Relaxed structures: LaInO

In LaInO, every O atom was replaced by C or N. Each began in the structure of LaInO, and the atoms and the lattice relaxed within its symmetry.

LaInO (P4/nmm), relaxed in r2SCAN+rVV10 (our DFT code):
{"group": "P4/nmm", "origin": 2, "cell": {"a": 4.069, "c": 8.533}, "sites": [["In", "2c", 0.25, 0.25, 0.4239], ["La", "2c", 0.25, 0.25, 0.859], ["O", "2a", 0.25, 0.75, 0]]}

LaInO (P4/nmm), relaxed in rMS-RPBEl (VASP):
{"group": "P4/nmm", "origin": 2, "cell": {"a": 4.106, "c": 8.578}, "sites": [["In", "2c", 0.25, 0.25, 0.4257], ["La", "2c", 0.25, 0.25, 0.8612], ["O", "2a", 0.25, 0.75, 0]]}

LaInO (P4/nmm), relaxed in HSE06 (our DFT code):
{"group": "P4/nmm", "origin": 2, "cell": {"a": 4.097, "c": 8.572}, "sites": [["In", "2c", 0.25, 0.25, 0.4262], ["La", "2c", 0.25, 0.25, 0.8623], ["O", "2a", 0.25, 0.75, 0]]}

LaInC (P4/nmm), unstable to distortion according to a learned potential, relaxed in PBEsol (our DFT code):
{"group": "P4/nmm", "origin": 2, "cell": {"a": 3.833, "c": 9.52}, "sites": [["C", "2a", 0.25, 0.75, 0], ["In", "2c", 0.25, 0.25, 0.4176], ["La", "2c", 0.25, 0.25, 0.8433]]}

LaInC (P4/nmm), unstable to distortion according to a learned potential, relaxed in r2SCAN+rVV10 (our DFT code):
{"group": "P4/nmm", "origin": 2, "cell": {"a": 3.866, "c": 9.616}, "sites": [["C", "2a", 0.25, 0.75, 0], ["In", "2c", 0.25, 0.25, 0.4196], ["La", "2c", 0.25, 0.25, 0.8425]]}

LaInC (P4/nmm), unstable to distortion according to a learned potential, relaxed in rMS-RPBEl (VASP):
{"group": "P4/nmm", "origin": 2, "cell": {"a": 3.921, "c": 9.678}, "sites": [["C", "2a", 0.25, 0.75, 0], ["In", "2c", 0.25, 0.25, 0.4219], ["La", "2c", 0.25, 0.25, 0.8477]]}

LaInC (P4/nmm), unstable to distortion according to a learned potential, relaxed in HSE06 (our DFT code):
{"group": "P4/nmm", "origin": 2, "cell": {"a": 3.817, "c": 10.091}, "sites": [["C", "2a", 0.25, 0.75, 0], ["In", "2c", 0.25, 0.25, 0.4113], ["La", "2c", 0.25, 0.25, 0.8486]]}

LaInN (P4/nmm), relaxed in PBEsol (our DFT code) (doubtful: two programs disagree under PBEsol):
{"group": "P4/nmm", "origin": 2, "cell": {"a": 4.189, "c": 8.498}, "sites": [["In", "2c", 0.25, 0.25, 0.4372], ["La", "2c", 0.25, 0.25, 0.8738], ["N", "2a", 0.25, 0.75, 0]]}

LaInN (P4/nmm), relaxed in r2SCAN+rVV10 (our DFT code):
{"group": "P4/nmm", "origin": 2, "cell": {"a": 4.223, "c": 8.615}, "sites": [["In", "2c", 0.25, 0.25, 0.4422], ["La", "2c", 0.25, 0.25, 0.8753], ["N", "2a", 0.25, 0.75, 0]]}

LaInN (P4/nmm), relaxed in rMS-RPBEl (VASP):
{"group": "P4/nmm", "origin": 2, "cell": {"a": 4.245, "c": 9.09}, "sites": [["In", "2c", 0.25, 0.25, 0.451], ["La", "2c", 0.25, 0.25, 0.8829], ["N", "2a", 0.25, 0.75, 0]]}

LaInN (P4/nmm), relaxed in HSE06 (our DFT code):
{"group": "P4/nmm", "origin": 2, "cell": {"a": 4.262, "c": 8.946}, "sites": [["In", "2c", 0.25, 0.25, 0.4415], ["La", "2c", 0.25, 0.25, 0.8851], ["N", "2a", 0.25, 0.75, 0]]}

LaInC (P4/nmm), held on the lattice of LaInO, relaxed in r2SCAN (our DFT code):
{"group": "P4/nmm", "origin": 2, "cell": {"a": 4.093, "c": 8.571}, "sites": [["C", "2a", 0.25, 0.75, 0], ["In", "2c", 0.25, 0.25, 0.4284], ["La", "2c", 0.25, 0.25, 0.8458]]}

LaInC (P4/nmm), held on the lattice of LaInO, relaxed in PBEsol (our DFT code):
{"group": "P4/nmm", "origin": 2, "cell": {"a": 4.045, "c": 8.463}, "sites": [["C", "2a", 0.25, 0.75, 0], ["In", "2c", 0.25, 0.25, 0.4224], ["La", "2c", 0.25, 0.25, 0.8447]]}

LaInC (P4/nmm), held on the lattice of LaInO, relaxed in r2SCAN+rVV10 (our DFT code):
{"group": "P4/nmm", "origin": 2, "cell": {"a": 4.069, "c": 8.533}, "sites": [["C", "2a", 0.25, 0.75, 0], ["In", "2c", 0.25, 0.25, 0.4266], ["La", "2c", 0.25, 0.25, 0.8437]]}

LaInC (P4/nmm), held on the lattice of LaInO, relaxed in rMS-RPBEl (VASP):
{"group": "P4/nmm", "origin": 2, "cell": {"a": 4.106, "c": 8.577}, "sites": [["C", "2a", 0.25, 0.75, 0], ["In", "2c", 0.25, 0.25, 0.4273], ["La", "2c", 0.25, 0.25, 0.847]]}

LaInC (P4/nmm), held on the lattice of LaInO, relaxed in HSE06 (our DFT code):
{"group": "P4/nmm", "origin": 2, "cell": {"a": 4.097, "c": 8.571}, "sites": [["C", "2a", 0.25, 0.75, 0], ["In", "2c", 0.25, 0.25, 0.4233], ["La", "2c", 0.25, 0.25, 0.8459]]}
